Relaxed structures: CaNiRuGe2

Films of CaNiRuGe2 with (100) faces were cut to different thicknesses. Each has the bulk's composition, and bare surfaces. The in-plane lattice was held at the bulk's, and all atoms relaxed.

The (100) surface of CaNiRuGe2 (I-4m2), 4.0 Å film, relaxed in r2SCAN:
10
Lattice="4.0315 0 0 0 10.5305 0 0 0 15.0036" pbc="T T F"
Ge 2.016 8.984 6.206
Ge 2.016 1.404 6.257
Ru 0 2.588 6.652
Ca 2.016 5.288 6.784
Ni 0 8.061 6.791
Ca 0 0.023 8.22
Ni 2.016 2.796 8.212
Ru 2.016 7.854 8.351
Ge 0 6.669 8.747
Ge 0 3.719 8.797

The (100) surface of CaNiRuGe2 (I-4m2), 4.0 Å film, relaxed in PBEsol:
10
Lattice="4.0072 0 0 0 10.4603 0 0 0 15.0036" pbc="T T F"
Ge 2.004 1.312 6.241
Ge 2.004 9.015 6.237
Ru 0 2.543 6.674
Ca 2.004 5.267 6.746
Ni 0 8.014 6.837
Ni 2.004 2.784 8.167
Ca 0 0.037 8.257
Ru 2.004 7.773 8.33
Ge 0 3.785 8.767
Ge 0 6.543 8.763

The (100) surface of CaNiRuGe2 (I-4m2), 4.0 Å film, relaxed in r2SCAN+rVV10:
10
Lattice="4.0184 0 0 0 10.4838 0 0 0 15.0036" pbc="T T F"
Ge 2.009 1.359 6.242
Ge 2.009 8.97 6.244
Ru 0 2.568 6.628
Ca 2.009 5.289 6.754
Ni 0 8.023 6.827
Ni 2.009 2.781 8.177
Ca 0 0.047 8.25
Ru 2.009 7.81 8.375
Ge 0 3.728 8.76
Ge 0 6.601 8.762

The (100) surface of CaNiRuGe2 (I-4m2), 6.0 Å film, relaxed in r2SCAN:
15
Lattice="4.0315 0 0 0 10.5305 0 0 0 17.0073" pbc="T T F"
Ge 2.016 1.373 6.354
Ge 2.016 9.11 6.401
Ca 2.016 5.182 6.472
Ru 0 2.585 6.581
Ni 0 8.082 6.792
Ca 0 0.08 8.504
Ni 2.016 2.65 8.504
Ge 0 3.93 8.504
Ge 0 6.512 8.504
Ru 2.016 7.879 8.504
Ni 0 8.082 10.215
Ru 0 2.585 10.426
Ca 2.016 5.182 10.535
Ge 2.016 9.11 10.607
Ge 2.016 1.373 10.653

The (100) surface of CaNiRuGe2 (I-4m2), 6.0 Å film, relaxed in PBEsol:
15
Lattice="4.0072 0 0 0 10.4603 0 0 0 17.0073" pbc="T T F"
Ge 2.004 1.343 6.351
Ge 2.004 9.082 6.405
Ca 2.004 5.132 6.483
Ru 0 2.562 6.593
Ni 0 8.028 6.796
Ca 0 0.084 8.504
Ni 2.004 2.622 8.504
Ge 0 3.916 8.504
Ge 0 6.463 8.504
Ru 2.004 7.84 8.504
Ni 0 8.028 10.211
Ru 0 2.562 10.414
Ca 2.004 5.132 10.524
Ge 2.004 9.082 10.602
Ge 2.004 1.343 10.656

The (100) surface of CaNiRuGe2 (I-4m2), 6.0 Å film, relaxed in r2SCAN+rVV10:
15
Lattice="4.0184 0 0 0 10.4838 0 0 0 17.0073" pbc="T T F"
Ge 2.009 1.352 6.358
Ge 2.009 9.08 6.4
Ca 2.009 5.168 6.464
Ru 0 2.573 6.586
Ni 0 8.041 6.789
Ca 0 0.077 8.504
Ni 2.009 2.63 8.504
Ge 0 3.919 8.504
Ge 0 6.481 8.504
Ru 2.009 7.851 8.504
Ni 0 8.041 10.218
Ru 0 2.573 10.422
Ca 2.009 5.168 10.544
Ge 2.009 1.352 10.65
Ge 2.009 9.08 10.607

The (100) surface of CaNiRuGe2 (I-4m2), 8.0 Å film, relaxed in r2SCAN:
20
Lattice="4.0315 0 0 0 10.5305 0 0 0 19.0109" pbc="T T F"
Ge 2.016 1.428 6.284
Ge 2.016 8.997 6.37
Ca 2.016 5.259 6.498
Ru 0 2.648 6.591
Ni 0 7.982 6.794
Ca 0 0.032 8.248
Ni 2.016 2.675 8.454
Ge 0 3.968 8.548
Ru 2.016 7.85 8.529
Ge 0 6.549 8.63
Ge 2.016 1.284 10.381
Ru 0 2.584 10.482
Ge 2.016 9.233 10.463
Ni 0 7.94 10.557
Ca 2.016 5.297 10.763
Ni 2.016 2.717 12.216
Ru 2.016 7.913 12.42
Ca 0 10.524 12.513
Ge 0 3.732 12.64
Ge 0 6.693 12.727

The (100) surface of CaNiRuGe2 (I-4m2), 8.0 Å film, relaxed in PBEsol:
20
Lattice="4.0072 0 0 0 10.4603 0 0 0 19.0109" pbc="T T F"
Ge 2.004 1.368 6.315
Ge 2.004 9.034 6.376
Ca 2.004 5.155 6.522
Ru 0 2.601 6.641
Ni 0 7.967 6.779
Ca 0 0.04 8.301
Ni 2.004 2.647 8.487
Ru 2.004 7.812 8.496
Ge 0 3.944 8.576
Ge 0 6.504 8.59
Ge 2.004 1.273 10.421
Ge 2.004 9.174 10.435
Ru 0 2.582 10.515
Ni 0 7.877 10.524
Ca 2.004 5.27 10.71
Ni 2.004 2.737 12.232
Ru 2.004 7.831 12.37
Ca 0 10.386 12.489
Ge 0 3.804 12.634
Ge 0 6.598 12.696

The (100) surface of CaNiRuGe2 (I-4m2), 8.0 Å film, relaxed in r2SCAN+rVV10:
20
Lattice="4.0184 0 0 0 10.4838 0 0 0 19.0109" pbc="T T F"
Ge 2.009 1.396 6.298
Ge 2.009 8.989 6.376
Ca 2.009 5.229 6.493
Ru 0 2.626 6.599
Ni 0 7.958 6.793
Ca 0 0.032 8.276
Ni 2.009 2.656 8.46
Ge 0 3.95 8.549
Ru 2.009 7.822 8.524
Ge 0 6.519 8.62
Ge 2.009 1.277 10.391
Ru 0 2.58 10.487
Ge 2.009 9.192 10.462
Ni 0 7.898 10.551
Ca 2.009 5.274 10.735
Ni 2.009 2.716 12.218
Ru 2.009 7.868 12.412
Ca 0 10.471 12.518
Ge 0 3.747 12.635
Ge 0 6.638 12.713
